Relaxed structures from a DFT study of interstitial W in GeO2 (P42/mnm)

They can include metastable forms and reference structures, such as a clean host or a free molecule. Learned potentials proposed many of the starting structures, and made any amorphous part.

A periodic cell (Ge78O156W, charge +2, atomic moments summing to 1.9 μB), relaxed in r2SCAN:
235
Lattice="0 13.235 2.8701 -13.235 0 2.8701 8.8233 4.4117 11.4803" pbc="T T T"
O -5.284 0.862 1.431
O -0.908 5.302 1.441
Ge -2.266 2.277 1.462
O -0.978 0.871 1.561
O 1.343 1.408 2.815
O -7.474 1.416 2.868
O -3.118 1.394 2.885
O -5.748 3.074 2.87
O -1.366 3.102 2.878
O -10.066 3.16 2.871
Ge -4.418 4.425 2.883
Ge -0.037 4.474 2.897
O -7.447 5.791 2.87
O -3.087 5.766 2.876
O 1.337 5.789 2.884
O -5.741 7.476 2.871
O -1.374 7.47 2.875
Ge -0.032 8.787 2.873
O -3.093 10.143 2.872
O -1.43 11.813 2.872
O -9.837 0.764 4.195
Ge -6.6 2.243 4.323
Ge -2.209 2.21 4.308
Ge 2.182 2.21 4.31
Ge -11.023 2.475 4.339
O -7.93 3.596 4.314
O -3.556 3.562 4.312
O 0.85 3.571 4.299
O -12.384 3.707 4.335
O -9.667 5.293 4.318
O -5.272 5.265 4.319
O -0.876 5.288 4.332
Ge -11.029 6.625 4.306
Ge -6.579 6.619 4.316
Ge -2.231 6.616 4.316
Ge 2.207 6.616 4.319
O -7.924 7.941 4.296
O -3.556 7.963 4.31
O 0.845 7.952 4.318
O -9.641 9.583 4.297
O -5.268 9.666 4.318
O -0.869 9.668 4.314
Ge -6.596 10.993 4.3
Ge -2.251 10.975 4.334
O -3.558 12.377 4.314
O 0.985 12.239 4.454
O -7.54 1.367 5.709
O -1.346 3.062 5.737
O 3.065 3.06 5.731
O 1.343 5.753 5.747
O -10.16 7.467 5.747
Ge -8.768 8.75 5.744
O -11.889 10.093 5.74
O -7.483 10.165 5.742
O -10.108 11.675 5.739
O -5.779 11.889 5.739
O -1.335 11.866 5.731
W -11.421 13.202 5.74
Ge -4.42 13.246 5.744
Ge -8.614 13.256 5.739
O -10.122 3.09 5.775
O -5.754 3.058 5.757
Ge -4.4 4.406 5.75
Ge 0 4.41 5.752
Ge -8.781 4.457 5.754
O -7.45 5.773 5.751
O -3.074 5.758 5.754
O -5.738 7.467 5.755
O -1.369 7.466 5.751
O 3.067 7.462 5.757
Ge -4.407 8.8 5.752
Ge -0.029 8.782 5.759
O 1.36 10.071 5.811
O -3.081 10.16 5.765
Ge 0.031 13.218 5.767
Ge -6.638 2.197 7.173
O -3.545 3.545 7.176
O -7.952 3.566 7.181
O 0.86 3.553 7.179
O 5.275 3.556 7.183
O -9.669 5.283 7.184
O -5.262 5.257 7.183
O -0.866 5.263 7.185
O 3.538 5.256 7.176
Ge -6.586 6.601 7.197
Ge -2.208 6.606 7.192
Ge 2.197 6.606 7.185
O -7.926 7.936 7.193
O 0.832 7.926 7.194
O -3.546 7.957 7.187
O -9.646 9.581 7.185
O -5.267 9.666 7.178
O -0.871 9.67 7.182
O 3.555 9.656 7.178
Ge -6.595 10.997 7.181
Ge -2.2 11.035 7.183
Ge 2.219 11.01 7.199
O -7.954 12.385 7.186
O -3.558 12.383 7.167
O 0.887 12.381 7.187
O -5.3 14.09 7.176
O -0.852 14.093 7.168
Ge -11.005 10.796 7.252
O -1.335 3.049 8.598
O -5.755 3.053 8.606
O 3.065 3.063 8.611
Ge -8.822 4.411 8.617
Ge -4.408 4.391 8.608
Ge -0.005 4.403 8.612
Ge 4.401 4.415 8.611
O -7.462 5.749 8.622
O -3.075 5.75 8.62
O 1.333 5.748 8.624
O 5.712 5.794 8.602
O -5.738 7.465 8.626
O -1.353 7.463 8.628
O 3.06 7.461 8.618
Ge -8.792 8.776 8.636
Ge -4.397 8.819 8.613
Ge -0.008 8.817 8.614
Ge 4.393 8.823 8.607
O -7.488 10.17 8.606
O -3.065 10.178 8.609
O 1.343 10.168 8.615
O -10.112 11.79 8.618
O -5.768 11.886 8.601
O -1.344 11.896 8.603
O 3.073 11.886 8.61
Ge -8.859 13.206 8.617
Ge -4.42 13.236 8.604
Ge -0.002 13.24 8.61
Ge 4.399 13.247 8.603
O -3.07 14.582 8.602
O 1.334 14.591 8.606
O -3.521 3.542 10.034
O 0.867 3.558 10.046
Ge -2.228 6.609 10.046
Ge 2.183 6.607 10.048
Ge 6.559 6.684 10.02
O 0.866 7.974 10.046
O -5.283 9.699 10.02
O -0.852 9.696 10.04
O 3.535 9.688 10.037
Ge -6.636 11.04 10.038
Ge -2.206 11.044 10.037
Ge 2.202 11.042 10.036
O -7.966 12.397 10.041
O -3.563 12.383 10.033
O 0.863 12.382 10.037
O 5.254 12.391 10.035
O -9.723 14.078 10.022
O -5.294 14.09 10.032
O -0.86 14.094 10.035
O 3.536 14.097 10.034
Ge -2.206 15.431 10.035
Ge 2.203 15.448 10.041
O -0.894 5.242 10.065
O -5.256 5.253 10.051
O 3.539 5.264 10.061
Ge -6.605 6.604 10.051
O -7.949 7.957 10.062
O -3.553 7.979 10.06
O 5.248 7.994 10.057
O -1.296 7.493 11.449
Ge -4.378 4.384 11.455
Ge -0.031 4.373 11.468
Ge 4.398 4.401 11.482
Ge 8.303 4.524 11.482
O 5.794 5.746 11.483
O -3.067 5.811 11.538
O 1.29 5.772 11.512
O -5.766 7.502 11.477
O 3.066 7.475 11.464
O 7.487 7.47 11.481
Ge -4.447 8.885 11.455
Ge 0.035 8.87 11.469
Ge 4.38 8.862 11.476
O -7.498 10.177 11.469
O -3.073 10.198 11.46
O 1.363 10.191 11.475
O 5.726 10.189 11.473
O -5.78 11.893 11.467
O -1.346 11.898 11.469
O 3.071 11.892 11.469
O 7.442 11.889 11.475
Ge -4.427 13.23 11.468
Ge 0.003 13.236 11.464
Ge 4.389 13.24 11.469
O -7.499 14.593 11.474
O -3.068 14.57 11.464
O 1.346 14.585 11.473
O 5.739 14.575 11.455
O -5.388 5.277 12.791
Ge 2.222 6.657 12.898
Ge -2.199 6.884 12.883
O 0.892 8.008 12.905
O 5.243 7.996 12.904
O -3.558 8.118 12.885
O -5.318 9.713 12.906
O -0.847 9.705 12.901
O 3.539 9.689 12.922
Ge -6.656 11.05 12.9
Ge -2.21 11.043 12.901
Ge 2.227 11.047 12.907
Ge 6.576 11.043 12.913
O -3.584 12.349 12.895
O 0.881 12.369 12.893
O 5.256 12.385 12.906
O -5.287 14.085 12.904
O -0.84 14.069 12.901
O 3.543 14.091 12.912
O 7.954 14.081 12.909
Ge -6.615 15.446 12.905
Ge -2.185 15.411 12.882
Ge 2.203 15.437 12.91
Ge 6.571 15.387 12.889
O 5.271 16.788 12.913
O -1.012 5.171 13.023
Ge -4.463 8.9 14.348
Ge 0.063 8.897 14.35
O -3.074 10.197 14.347
O -1.338 11.88 14.341
Ge -4.446 13.196 14.331
Ge 0.034 13.193 14.323
Ge 4.401 13.227 14.349
O -3.046 14.476 14.275
O -1.286 16.195 14.338
O -3.15 6.25 14.352
O 1.347 14.573 14.351
O -5.744 16.273 14.361
O 3.065 16.285 14.354
O -3.425 16.645 15.638
Ge -2.18 15.206 15.706
O -3.569 12.365 15.778
O 0.874 16.793 15.771

A periodic cell (Ge78O156W, charge +6), relaxed in r2SCAN:
235
Lattice="0 13.235 2.8701 -13.235 0 2.8701 8.8233 4.4117 11.4803" pbc="T T T"
O -0.791 0.884 1.402
Ge -2.156 2.266 1.4
O -0.882 5.282 1.445
O -5.417 0.731 1.611
O -11.561 1.167 2.872
O -2.993 1.425 2.854
O 1.339 1.378 2.866
O -7.657 1.502 2.87
O -10.127 3.021 2.869
O -5.777 3.069 2.87
O -1.319 3.08 2.86
Ge -0.011 4.437 2.884
Ge -4.366 4.457 2.869
O -3.049 5.771 2.869
O 1.331 5.751 2.866
O -5.743 7.459 2.874
O -1.336 7.462 2.87
Ge -4.365 8.761 2.853
Ge -0.011 8.784 2.867
O -3.055 10.139 2.883
O -1.353 11.85 2.88
Ge -0.026 13.144 2.872
Ge 2.204 2.21 4.328
Ge -2.151 2.255 4.326
O 0.855 3.549 4.299
O -12.44 3.579 4.257
O -8.009 3.623 4.308
O -3.547 3.551 4.294
O -5.279 5.241 4.308
O -9.73 5.278 4.311
O -0.857 5.253 4.32
Ge -11.072 6.621 4.296
Ge -6.606 6.614 4.311
Ge -2.167 6.591 4.311
Ge 2.191 6.592 4.315
O -3.504 7.922 4.294
O -7.961 7.977 4.302
O 0.877 7.957 4.303
O -5.209 9.578 4.321
O -9.696 9.676 4.319
O -0.817 9.656 4.322
Ge -6.562 10.736 4.259
Ge -2.157 10.942 4.309
O -3.538 12.341 4.279
O 0.883 12.343 4.311
Ge -11.122 2.366 4.361
Ge -6.643 2.439 4.375
O -9.735 0.951 4.51
O -7.977 12.549 4.494
O -7.458 1.372 5.699
O 3.072 3.057 5.745
Ge 0.027 4.397 5.745
O 1.348 5.746 5.747
O -7.486 5.776 5.742
O -3.041 5.756 5.743
O -10.192 7.445 5.739
O -5.738 7.451 5.744
O -1.329 7.45 5.747
O 3.052 7.458 5.741
Ge -8.872 8.747 5.743
Ge -4.321 8.705 5.747
O -7.508 10.142 5.741
O -3.058 10.145 5.747
O -11.888 10.153 5.742
O -5.723 11.708 5.741
O -10.229 11.88 5.743
O -1.376 11.902 5.73
Ge -6.67 13.22 5.742
Ge 0.013 13.241 5.743
Ge -4.03 13.256 5.735
W -9.428 13.468 5.739
O -10.192 3.116 5.758
O -5.708 3.061 5.769
O -1.341 3.057 5.76
Ge -4.363 4.437 5.75
Ge -8.846 4.469 5.771
Ge 0.014 8.755 5.759
O 1.34 10.138 5.799
O -7.981 12.557 6.989
O -5.422 13.974 6.996
Ge -6.618 2.211 7.203
O -3.539 3.546 7.176
O 0.873 3.538 7.175
O 5.28 3.543 7.183
O -7.962 3.555 7.161
O -0.84 5.248 7.17
O -9.685 5.279 7.2
O -5.257 5.258 7.178
O 3.563 5.254 7.187
Ge -6.602 6.594 7.188
Ge -2.16 6.577 7.191
Ge 2.218 6.587 7.184
O -3.5 7.915 7.196
O 0.877 7.932 7.192
O -7.954 7.973 7.179
O -5.21 9.576 7.166
O -0.833 9.643 7.175
O -9.69 9.676 7.164
O 3.553 9.67 7.175
Ge -6.559 10.736 7.223
Ge -11.098 10.909 7.249
Ge -2.142 10.958 7.184
Ge 2.23 11.03 7.201
O -3.544 12.347 7.194
O 0.876 12.378 7.157
O -0.864 14.09 7.166
O -5.814 11.859 8.533
O -5.742 3.049 8.616
O -1.332 3.046 8.602
Ge -8.812 4.397 8.623
Ge -4.399 4.4 8.617
Ge 0.007 4.39 8.586
Ge 4.415 4.389 8.611
O -7.473 5.749 8.614
O -3.044 5.738 8.619
O 1.354 5.734 8.621
O 5.769 5.727 8.63
O -5.748 7.46 8.616
O -1.323 7.457 8.623
O 3.077 7.452 8.616
Ge -8.857 8.768 8.625
Ge -4.361 8.754 8.631
Ge 0.033 8.802 8.618
Ge 4.411 8.814 8.614
O -7.539 10.172 8.62
O -3.068 10.154 8.599
O 1.358 10.17 8.616
O -10.119 11.872 8.571
O -1.347 11.876 8.595
O 3.08 11.894 8.612
Ge -4.418 13.188 8.627
Ge 0.005 13.227 8.606
Ge 4.409 13.249 8.641
O -3.124 14.582 8.553
O 1.349 14.575 8.608
Ge -8.771 13.228 8.702
O 0.902 3.535 10.037
O -0.835 5.252 10.036
Ge -2.194 6.602 10.036
Ge 2.21 6.608 10.026
Ge 6.595 6.607 10.044
O 5.273 7.961 10.049
O -5.282 9.673 10.005
O -0.858 9.688 10.02
O 3.556 9.681 10.047
Ge -2.21 11.02 10.035
Ge 2.21 11.034 10.049
O -3.576 12.353 10.033
O 0.857 12.374 10.04
O -5.303 14.062 10.007
O -0.88 14.077 10.028
Ge -2.224 15.416 10.038
Ge 2.207 15.43 10.047
O -3.525 3.556 10.064
O 3.535 5.229 10.08
O -5.263 5.256 10.053
Ge -6.615 6.599 10.05
O -3.548 7.947 10.072
O -7.962 7.951 10.05
O 0.87 7.959 10.073
Ge -6.611 11.012 10.057
O -7.928 12.379 10.06
O 5.267 12.384 10.05
O -9.668 14.096 10.057
O 3.55 14.095 10.059
Ge 0.058 4.389 11.395
Ge -4.415 4.406 11.482
Ge 4.406 4.351 11.458
O 5.726 5.743 11.526
O -3.071 5.778 11.491
O 1.373 5.771 11.526
O -5.76 7.461 11.485
O -1.358 7.517 11.466
O 3.118 7.465 11.456
O 7.467 7.497 11.451
Ge -4.457 8.841 11.458
Ge -0.021 8.885 11.455
Ge 4.446 8.86 11.472
O -7.485 10.172 11.471
O -3.084 10.157 11.465
O 1.344 10.181 11.485
O 5.769 10.179 11.478
O -5.76 11.887 11.464
O -1.364 11.882 11.469
O 3.07 11.888 11.486
Ge -4.424 13.239 11.474
Ge -0.01 13.227 11.468
Ge 4.404 13.239 11.482
O -7.479 14.584 11.482
O -3.082 14.579 11.467
O 1.343 14.571 11.482
O 5.76 14.572 11.485
O 3.075 16.28 11.491
O -0.91 5.356 12.711
Ge 2.178 6.851 12.849
Ge -2.303 6.776 12.858
O -3.616 7.993 12.944
O 0.815 8.033 12.915
O 5.27 7.966 12.918
O -5.304 9.704 12.886
O -0.908 9.693 12.907
O 3.539 9.66 12.918
Ge -2.249 11.046 12.894
Ge 2.207 11.043 12.912
Ge 6.618 11.041 12.91
Ge -6.643 11.052 12.9
O -3.576 12.375 12.901
O 0.849 12.374 12.915
O 5.282 12.366 12.899
O -5.288 14.086 12.906
O -0.872 14.082 12.911
O 3.56 14.079 12.947
O 7.978 14.087 12.918
Ge -6.614 15.442 12.925
Ge -2.192 15.444 12.889
Ge 2.223 15.405 12.897
Ge 6.617 15.407 12.911
O 5.259 16.749 12.93
O -5.212 5.284 12.96
Ge -4.483 8.911 14.334
Ge -0.038 8.928 14.349
O -3.095 10.179 14.339
O -5.761 11.876 14.342
O -1.372 11.872 14.346
Ge -4.449 13.214 14.332
Ge -0.046 13.19 14.336
O -3.083 14.555 14.292
O 1.29 14.575 14.341
O 1.339 10.191 14.354
O -5.754 16.296 14.371
O -1.293 16.275 14.392
O 3.014 16.26 14.425
Ge -2.283 15.323 15.713
O -3.552 12.389 15.774
O -3.522 16.759 15.789

A periodic cell (Ge78O156W, charge +3, atomic moments summing to 1 μB), relaxed in r2SCAN:
235
Lattice="0 13.235 2.8701 -13.235 0 2.8701 8.8233 4.4117 11.4803" pbc="T T T"
O -5.276 0.863 1.429
O -0.9 5.294 1.442
Ge -2.275 2.297 1.469
O -0.971 0.891 1.579
O 1.343 1.401 2.812
O -7.481 1.414 2.866
O -3.115 1.395 2.884
O -5.748 3.07 2.869
O -1.366 3.105 2.882
O -10.077 3.154 2.871
Ge -4.419 4.425 2.882
Ge -0.029 4.468 2.896
O -7.443 5.786 2.869
O -3.083 5.761 2.874
O 1.343 5.783 2.88
O -5.736 7.471 2.87
O -1.368 7.465 2.874
Ge -4.42 8.808 2.869
Ge -0.028 8.779 2.872
O -3.089 10.139 2.872
O -1.422 11.802 2.873
O -9.878 0.751 4.173
Ge -6.597 2.241 4.321
Ge -2.215 2.216 4.314
Ge 2.187 2.205 4.315
O -7.934 3.587 4.311
O -3.557 3.56 4.309
O 0.857 3.565 4.296
O -12.383 3.681 4.327
O -9.666 5.283 4.318
O -5.269 5.26 4.319
O -0.868 5.286 4.329
Ge -11.022 6.621 4.307
Ge -6.57 6.611 4.315
Ge -2.226 6.61 4.315
Ge 2.214 6.61 4.317
O -7.911 7.932 4.292
O -3.55 7.96 4.31
O 0.858 7.958 4.314
O -9.617 9.571 4.304
O -5.261 9.664 4.319
O -0.859 9.671 4.31
Ge -6.589 10.986 4.303
Ge -2.254 10.963 4.335
O -3.55 12.375 4.314
Ge -11.005 2.474 4.351
O 1.038 12.285 4.427
O -7.545 1.363 5.702
O -1.344 3.063 5.739
O 3.073 3.054 5.733
Ge -4.397 4.402 5.749
O -7.444 5.77 5.749
O 1.348 5.752 5.745
O -10.151 7.461 5.746
O -1.363 7.463 5.747
Ge -8.742 8.726 5.744
O -11.88 10.108 5.739
O -7.479 10.161 5.743
O -10.122 11.695 5.738
O -5.781 11.891 5.737
O -1.32 11.867 5.72
W -11.49 13.16 5.741
Ge -4.417 13.245 5.744
Ge -8.622 13.259 5.738
O -10.111 3.082 5.781
O -5.755 3.054 5.756
Ge 0.005 4.408 5.75
Ge -8.771 4.456 5.755
O -3.07 5.753 5.752
O -5.733 7.462 5.754
O 3.073 7.462 5.753
Ge -4.402 8.794 5.752
Ge -0.027 8.777 5.757
O 1.35 10.093 5.797
O -3.074 10.158 5.768
Ge 0.008 13.24 5.79
Ge -6.635 2.193 7.173
O -3.542 3.541 7.175
O -7.946 3.562 7.182
O 0.865 3.55 7.177
O 5.286 3.557 7.187
O -9.665 5.277 7.183
O -5.257 5.251 7.18
O -0.86 5.261 7.185
O 3.543 5.253 7.177
Ge -6.576 6.594 7.196
Ge -2.203 6.602 7.188
Ge 2.202 6.605 7.184
O -7.914 7.928 7.196
O 0.842 7.933 7.19
O -3.54 7.953 7.187
O -9.622 9.571 7.177
O -5.26 9.663 7.177
O -0.865 9.671 7.178
O 3.554 9.656 7.17
Ge -6.586 10.991 7.18
Ge -2.194 11.033 7.184
Ge 2.22 11.011 7.2
O -7.963 12.382 7.182
O -3.55 12.383 7.164
O 0.888 12.387 7.177
O -5.3 14.086 7.174
O -0.857 14.1 7.182
Ge -10.966 10.767 7.255
O -5.748 3.05 8.608
O -1.334 3.049 8.601
O 3.071 3.06 8.614
Ge -8.816 4.407 8.618
Ge -4.403 4.387 8.602
Ge 0.001 4.4 8.61
Ge 4.405 4.413 8.612
O -7.46 5.748 8.621
O -3.07 5.744 8.619
O 1.338 5.746 8.625
O 5.716 5.796 8.603
O -5.734 7.464 8.625
O -1.347 7.458 8.625
O 3.064 7.459 8.617
Ge -8.78 8.768 8.638
Ge -4.39 8.817 8.613
Ge -0.005 8.815 8.612
Ge 4.388 8.827 8.606
O -7.484 10.168 8.605
O -3.059 10.176 8.609
O 1.343 10.172 8.611
O -10.11 11.787 8.612
O -5.767 11.885 8.599
O -1.339 11.895 8.602
O 3.072 11.888 8.607
Ge -8.846 13.195 8.623
Ge -4.417 13.233 8.604
Ge 0.001 13.239 8.619
Ge 4.404 13.245 8.605
O -3.071 14.582 8.604
O 1.339 14.586 8.607
O -3.519 3.546 10.045
O 0.872 3.551 10.044
O -5.259 5.257 10.038
Ge -6.608 6.609 10.047
Ge -2.223 6.605 10.04
Ge 2.185 6.606 10.047
Ge 6.55 6.705 10.013
O 0.87 7.973 10.045
O -5.275 9.696 10.021
O -0.85 9.693 10.039
O 3.533 9.691 10.034
Ge -6.627 11.033 10.039
Ge -2.203 11.04 10.039
Ge 2.202 11.044 10.036
O -7.961 12.389 10.044
O -3.559 12.38 10.034
O 0.865 12.381 10.039
O 5.258 12.386 10.036
O -9.721 14.069 10.016
O -5.294 14.085 10.032
O -0.858 14.093 10.04
O 3.541 14.094 10.035
Ge -2.204 15.43 10.036
Ge 2.208 15.446 10.044
O -0.892 5.234 10.07
O 3.549 5.266 10.066
O -7.947 7.957 10.067
O -3.546 7.973 10.063
O 5.241 7.995 10.06
Ge -4.399 4.404 11.434
O -1.286 7.486 11.441
Ge -0.018 4.362 11.462
Ge 4.397 4.393 11.484
Ge 8.194 4.564 11.481
O 5.833 5.722 11.484
O -3.066 5.804 11.541
O 1.287 5.768 11.517
O -5.764 7.505 11.474
O 3.064 7.474 11.464
O 7.497 7.461 11.481
Ge -4.439 8.88 11.457
Ge 0.042 8.872 11.467
Ge 4.372 8.869 11.475
O -7.495 10.172 11.47
O -3.067 10.19 11.466
O 1.367 10.19 11.476
O 5.731 10.183 11.474
O -5.774 11.888 11.47
O -1.342 11.895 11.471
O 3.075 11.888 11.469
O 7.449 11.882 11.477
Ge -4.424 13.228 11.469
Ge 0.004 13.236 11.466
Ge 4.393 13.234 11.469
O -7.495 14.591 11.473
O -3.068 14.572 11.468
O 1.349 14.582 11.475
O 5.746 14.573 11.452
O -5.38 5.298 12.772
Ge 2.224 6.656 12.898
Ge -2.181 6.883 12.872
O 0.886 8 12.907
O 5.236 7.996 12.898
O -3.556 8.092 12.895
O -5.312 9.705 12.907
O -0.847 9.697 12.902
O 3.539 9.687 12.923
Ge -6.653 11.046 12.901
Ge -2.205 11.042 12.903
Ge 2.23 11.045 12.907
Ge 6.58 11.039 12.913
O -3.574 12.354 12.899
O 0.886 12.366 12.891
O 5.263 12.383 12.906
O -5.282 14.085 12.907
O -0.84 14.065 12.909
O 3.55 14.089 12.913
O 7.963 14.083 12.913
Ge -6.609 15.444 12.904
Ge -2.183 15.41 12.881
Ge 2.209 15.43 12.909
Ge 6.567 15.374 12.887
O 5.28 16.786 12.916
O -1.052 5.158 13.045
Ge -4.456 8.902 14.349
Ge 0.066 8.896 14.349
O -3.068 10.193 14.348
O -1.33 11.877 14.343
Ge -4.445 13.192 14.332
Ge 0.048 13.182 14.32
O -3.055 14.496 14.289
O -1.282 16.191 14.343
O -3.111 6.186 14.352
O 1.351 14.571 14.352
O -5.728 16.272 14.372
O 3.064 16.283 14.356
Ge -2.141 15.175 15.702
O -3.371 16.69 15.665
O -3.556 12.371 15.779
O 0.864 16.79 15.775

A periodic cell (Ge78O156W, charge +5, atomic moments summing to 0.9 μB), relaxed in r2SCAN:
235
Lattice="0 13.235 2.8701 -13.235 0 2.8701 8.8233 4.4117 11.4803" pbc="T T T"
O -0.799 0.888 1.406
Ge -2.157 2.269 1.403
O -0.877 5.282 1.442
O -5.404 0.742 1.606
O -11.569 1.176 2.872
O -2.997 1.43 2.859
O 1.342 1.381 2.868
O -7.606 1.554 2.87
O -5.756 3.101 2.871
O -1.324 3.085 2.864
Ge -0.01 4.437 2.883
Ge -4.371 4.462 2.869
O 1.332 5.75 2.867
O -3.052 5.775 2.869
O -5.749 7.47 2.872
O -1.345 7.464 2.87
Ge -4.374 8.776 2.856
Ge -0.02 8.78 2.866
O -3.061 10.152 2.881
O -1.347 11.856 2.877
Ge -0.013 13.162 2.872
Ge 2.202 2.217 4.325
Ge -2.155 2.262 4.329
O -12.435 3.568 4.267
O -8.011 3.638 4.31
O -3.544 3.563 4.298
O 0.851 3.552 4.304
O -9.72 5.3 4.317
O -5.273 5.26 4.311
O -0.861 5.26 4.319
Ge -11.073 6.625 4.297
Ge -6.609 6.622 4.31
Ge -2.177 6.601 4.313
Ge 2.186 6.599 4.316
O -3.515 7.937 4.298
O 0.86 7.945 4.309
O -7.965 7.973 4.301
O -5.227 9.6 4.316
O -0.838 9.65 4.324
O -9.705 9.654 4.31
Ge -6.589 10.776 4.259
Ge -2.159 10.954 4.306
O 0.871 12.35 4.315
O -3.532 12.353 4.277
Ge -11.095 2.353 4.352
Ge -6.646 2.451 4.364
O -9.706 0.953 4.511
O -7.936 12.529 4.475
O -7.449 1.381 5.703
O 3.069 3.066 5.747
Ge 0.019 4.406 5.745
O -7.48 5.777 5.745
O -3.046 5.763 5.746
O -10.199 7.451 5.743
O -5.744 7.462 5.746
O -1.336 7.458 5.75
O 3.05 7.458 5.746
Ge -4.341 8.733 5.746
Ge -8.873 8.755 5.743
O -11.931 10.117 5.742
O -7.509 10.142 5.74
O -3.068 10.164 5.747
O -5.719 11.731 5.74
O -10.266 11.751 5.742
O -1.376 11.907 5.731
Ge -6.681 13.242 5.742
Ge 0.014 13.246 5.741
Ge -4.04 13.257 5.736
W -9.438 13.409 5.742
O -10.193 3.127 5.762
O -5.711 3.074 5.767
O -1.343 3.062 5.764
Ge -4.368 4.445 5.752
Ge -8.848 4.476 5.772
O 1.347 5.745 5.751
Ge 0.01 8.765 5.756
O 1.337 10.143 5.788
O -7.938 12.534 7.007
O -5.408 13.984 7.002
Ge -6.62 2.218 7.199
O 0.869 3.544 7.175
O 5.278 3.548 7.182
O -7.964 3.562 7.165
O -3.542 3.552 7.179
O -9.685 5.288 7.203
O -5.258 5.267 7.182
O -0.846 5.258 7.172
O 3.561 5.261 7.189
Ge -6.605 6.604 7.188
Ge -2.172 6.593 7.191
Ge 2.213 6.594 7.186
O -3.514 7.933 7.192
O 0.871 7.938 7.192
O -7.958 7.97 7.181
O -5.229 9.599 7.169
O -9.7 9.654 7.174
O -0.839 9.652 7.174
O 3.55 9.672 7.177
Ge -6.587 10.777 7.221
Ge -11.101 10.911 7.221
Ge -2.148 10.97 7.182
Ge 2.231 11.036 7.187
O -3.537 12.359 7.198
O 0.874 12.384 7.158
O -0.864 14.097 7.167
O -5.807 11.865 8.545
O -5.745 3.058 8.616
O -1.335 3.052 8.606
Ge -8.815 4.406 8.623
Ge -4.4 4.407 8.62
Ge 0.003 4.399 8.586
Ge 4.414 4.396 8.613
O -3.049 5.748 8.619
O 1.354 5.74 8.622
O 5.768 5.733 8.63
O -7.471 5.752 8.617
O -5.752 7.467 8.617
O -1.329 7.469 8.622
O 3.074 7.459 8.618
Ge -8.858 8.771 8.625
Ge -4.373 8.772 8.627
Ge 0.03 8.812 8.616
Ge 4.41 8.819 8.613
O -7.538 10.174 8.626
O -3.07 10.164 8.6
O 1.358 10.177 8.61
O -10.121 11.869 8.569
O -1.347 11.883 8.596
O 3.079 11.899 8.608
Ge -4.425 13.198 8.626
Ge 0.003 13.232 8.605
Ge 4.409 13.253 8.639
O -3.124 14.59 8.558
O 1.347 14.58 8.608
Ge -8.778 13.239 8.697
O 0.897 3.545 10.036
O -0.838 5.263 10.03
Ge -2.198 6.612 10.038
Ge 2.209 6.615 10.031
Ge 6.598 6.609 10.045
O 5.273 7.964 10.047
O -5.282 9.678 10.013
O -0.857 9.699 10.017
O 3.558 9.688 10.044
Ge -2.212 11.029 10.034
Ge 2.21 11.039 10.043
O -3.576 12.364 10.033
O 0.856 12.379 10.039
O 5.268 12.386 10.048
O -5.299 14.075 10.013
O -0.88 14.085 10.028
Ge -2.225 15.423 10.044
Ge 2.205 15.436 10.046
O -3.528 3.56 10.063
O 3.537 5.24 10.077
O -5.264 5.262 10.055
Ge -6.616 6.605 10.051
O -7.965 7.953 10.052
O -3.552 7.955 10.065
O 0.868 7.967 10.068
Ge -6.611 11.018 10.058
O -7.93 12.387 10.059
O -9.668 14.105 10.063
O 3.549 14.101 10.058
Ge 0.049 4.403 11.399
Ge -4.412 4.413 11.485
Ge 4.402 4.362 11.46
O -3.068 5.783 11.49
O 1.379 5.782 11.523
O 5.722 5.753 11.526
O -5.762 7.466 11.485
O -1.36 7.53 11.462
O 3.115 7.479 11.459
O 7.466 7.498 11.452
Ge -4.449 8.838 11.463
Ge -0.023 8.891 11.453
Ge 4.445 8.864 11.472
O -7.484 10.176 11.473
O -3.083 10.163 11.464
O 1.348 10.186 11.478
O 5.768 10.182 11.476
O -5.762 11.893 11.466
O -1.369 11.893 11.466
O 3.067 11.897 11.481
Ge -4.423 13.244 11.475
Ge -0.012 13.231 11.468
Ge 4.406 13.242 11.483
O -7.478 14.59 11.482
O -3.081 14.585 11.473
O 1.341 14.578 11.48
O 5.754 14.581 11.483
O 3.072 16.289 11.488
O -0.881 5.358 12.711
Ge -2.273 6.763 12.868
Ge 2.177 6.862 12.86
O -3.61 7.983 12.938
O 0.813 8.049 12.912
O 5.275 7.976 12.917
O -5.295 9.702 12.89
O -0.896 9.714 12.899
O 3.546 9.677 12.913
Ge -6.636 11.05 12.902
Ge -2.246 11.049 12.894
Ge 2.208 11.048 12.909
Ge 6.618 11.041 12.908
O -3.578 12.376 12.902
O 0.847 12.375 12.911
O 5.279 12.371 12.901
O -5.288 14.092 12.906
O -0.873 14.085 12.909
O 3.557 14.086 12.941
O 7.96 14.08 12.913
Ge -6.615 15.447 12.925
Ge -2.19 15.449 12.902
Ge 2.219 15.414 12.896
Ge 6.618 15.414 12.911
O 5.26 16.76 12.929
O -5.219 5.288 12.957
O -1.336 7.495 14.349
Ge -4.467 8.897 14.338
Ge -0.049 8.933 14.349
O -3.088 10.174 14.337
O -5.765 11.882 14.34
O -1.377 11.877 14.343
Ge -4.448 13.22 14.334
Ge -0.047 13.191 14.336
O -3.085 14.56 14.302
O 1.289 14.578 14.333
O 1.342 10.193 14.351
O -5.757 16.303 14.368
O -1.295 16.273 14.394
O 3.02 16.267 14.412
Ge -2.284 15.325 15.74
O -3.568 12.374 15.769
O -3.534 16.765 15.784
